Relaxed structures: Ti3Nb2C2N3

Biaxial strain was applied to Ti3Nb2C2N3 in the (001) plane. Positive strain is tensile. Indices refer to the conventional cell of the ordered crystal (Imm2). The atoms and the rest of the lattice relaxed, so that the only stress is the imposed one.

Ti3Nb2C2N3 (Imm2), relaxed in PBEsol (Quantum ESPRESSO):
{"group": "Imm2", "cell": {"a": 3.047, "b": 4.307, "c": 15.288}, "sites": [["C", "2b", 0, 0.5, 0.6033], ["C", "2b", 0, 0.5, 0.9997], ["N", "2b", 0, 0.5, 0.1974], ["N", "2b", 0, 0.5, 0.3987], ["N", "2b", 0, 0.5, 0.8001], ["Nb", "2a", 0, 0, 0.002], ["Nb", "2a", 0, 0, 0.7984], ["Ti", "2a", 0, 0, 0.199], ["Ti", "2a", 0, 0, 0.401], ["Ti", "2a", 0, 0, 0.6004]]}

Ti3Nb2C2N3 (Imm2), -0.75% biaxial strain in the (001) plane, relaxed in r2SCAN (VASP):
{"group": "Imm2", "cell": {"a": 3.048, "b": 4.308, "c": 15.505}, "sites": [["C", "2b", 0, 0.5, 0.6033], ["C", "2b", 0, 0.5, 0.9996], ["N", "2b", 0, 0.5, 0.1975], ["N", "2b", 0, 0.5, 0.3986], ["N", "2b", 0, 0.5, 0.8001], ["Nb", "2a", 0, 0, 0.0026], ["Nb", "2a", 0, 0, 0.7984], ["Ti", "2a", 0, 0, 0.1982], ["Ti", "2a", 0, 0, 0.4016], ["Ti", "2a", 0, 0, 0.6001]]}

Ti3Nb2C2N3 (Imm2), -0.75% biaxial strain in the (001) plane, relaxed in PBEsol (Quantum ESPRESSO):
{"group": "Imm2", "cell": {"a": 3.024, "b": 4.275, "c": 15.37}, "sites": [["C", "2b", 0, 0.5, 0.6033], ["C", "2b", 0, 0.5, 0.9998], ["N", "2b", 0, 0.5, 0.1972], ["N", "2b", 0, 0.5, 0.3988], ["N", "2b", 0, 0.5, 0.8001], ["Nb", "2a", 0, 0, 0.0021], ["Nb", "2a", 0, 0, 0.7983], ["Ti", "2a", 0, 0, 0.1989], ["Ti", "2a", 0, 0, 0.4011], ["Ti", "2a", 0, 0, 0.6004]]}

Ti3Nb2C2N3 (Imm2), -1.5% biaxial strain in the (001) plane, relaxed in r2SCAN (VASP):
{"group": "Imm2", "cell": {"a": 3.025, "b": 4.276, "c": 15.595}, "sites": [["C", "2b", 0, 0.5, 0.6034], ["C", "2b", 0, 0.5, 0.9997], ["N", "2b", 0, 0.5, 0.1973], ["N", "2b", 0, 0.5, 0.3988], ["N", "2b", 0, 0.5, 0.8001], ["Nb", "2a", 0, 0, 0.0029], ["Nb", "2a", 0, 0, 0.7982], ["Ti", "2a", 0, 0, 0.1979], ["Ti", "2a", 0, 0, 0.4018], ["Ti", "2a", 0, 0, 0.6001]]}

Ti3Nb2C2N3 (Imm2), -1.5% biaxial strain in the (001) plane, relaxed in PBEsol (Quantum ESPRESSO):
{"group": "Imm2", "cell": {"a": 3.001, "b": 4.243, "c": 15.457}, "sites": [["C", "2b", 0, 0.5, 0.6034], ["C", "2b", 0, 0.5, 0.9998], ["N", "2b", 0, 0.5, 0.197], ["N", "2b", 0, 0.5, 0.3989], ["N", "2b", 0, 0.5, 0.8001], ["Nb", "2a", 0, 0, 0.0023], ["Nb", "2a", 0, 0, 0.7982], ["Ti", "2a", 0, 0, 0.1987], ["Ti", "2a", 0, 0, 0.4012], ["Ti", "2a", 0, 0, 0.6004]]}

Ti3Nb2C2N3 (Imm2), -2.25% biaxial strain in the (001) plane, relaxed in r2SCAN (VASP):
{"group": "Imm2", "cell": {"a": 3.002, "b": 4.243, "c": 15.69}, "sites": [["C", "2b", 0, 0.5, 0.6035], ["C", "2b", 0, 0.5, 0.9997], ["N", "2b", 0, 0.5, 0.197], ["N", "2b", 0, 0.5, 0.3989], ["N", "2b", 0, 0.5, 0.8], ["Nb", "2a", 0, 0, 0.0031], ["Nb", "2a", 0, 0, 0.7981], ["Ti", "2a", 0, 0, 0.1976], ["Ti", "2a", 0, 0, 0.4019], ["Ti", "2a", 0, 0, 0.6]]}

Ti3Nb2C2N3 (Imm2), -2.25% biaxial strain in the (001) plane, relaxed in PBEsol (Quantum ESPRESSO):
{"group": "Imm2", "cell": {"a": 2.979, "b": 4.21, "c": 15.548}, "sites": [["C", "2b", 0, 0.5, 0.6035], ["C", "2b", 0, 0.5, 0.9999], ["N", "2b", 0, 0.5, 0.1968], ["N", "2b", 0, 0.5, 0.399], ["N", "2b", 0, 0.5, 0.8], ["Nb", "2a", 0, 0, 0.0025], ["Nb", "2a", 0, 0, 0.7981], ["Ti", "2a", 0, 0, 0.1984], ["Ti", "2a", 0, 0, 0.4014], ["Ti", "2a", 0, 0, 0.6003]]}

Ti3Nb2C2N3 (Imm2), -2.25% biaxial strain in the (001) plane, other dimensions held, relaxed in r2SCAN (VASP):
{"group": "Imm2", "cell": {"a": 3.002, "b": 4.243, "c": 15.421}, "sites": [["C", "2b", 0, 0.5, 0.6036], ["C", "2b", 0, 0.5, 0.9996], ["N", "2b", 0, 0.5, 0.197], ["N", "2b", 0, 0.5, 0.3988], ["N", "2b", 0, 0.5, 0.8001], ["Nb", "2a", 0, 0, 0.0026], ["Nb", "2a", 0, 0, 0.7982], ["Ti", "2a", 0, 0, 0.1983], ["Ti", "2a", 0, 0, 0.4015], ["Ti", "2a", 0, 0, 0.6001]]}

Ti3Nb2C2N3 (Imm2), -2.25% biaxial strain in the (001) plane, other dimensions held, relaxed in PBEsol (Quantum ESPRESSO):
{"group": "Imm2", "cell": {"a": 2.979, "b": 4.21, "c": 15.288}, "sites": [["C", "2b", 0, 0.5, 0.6037], ["C", "2b", 0, 0.5, 0.9998], ["N", "2b", 0, 0.5, 0.1967], ["N", "2b", 0, 0.5, 0.399], ["N", "2b", 0, 0.5, 0.8001], ["Nb", "2a", 0, 0, 0.0022], ["Nb", "2a", 0, 0, 0.7981], ["Ti", "2a", 0, 0, 0.1991], ["Ti", "2a", 0, 0, 0.401], ["Ti", "2a", 0, 0, 0.6004]]}
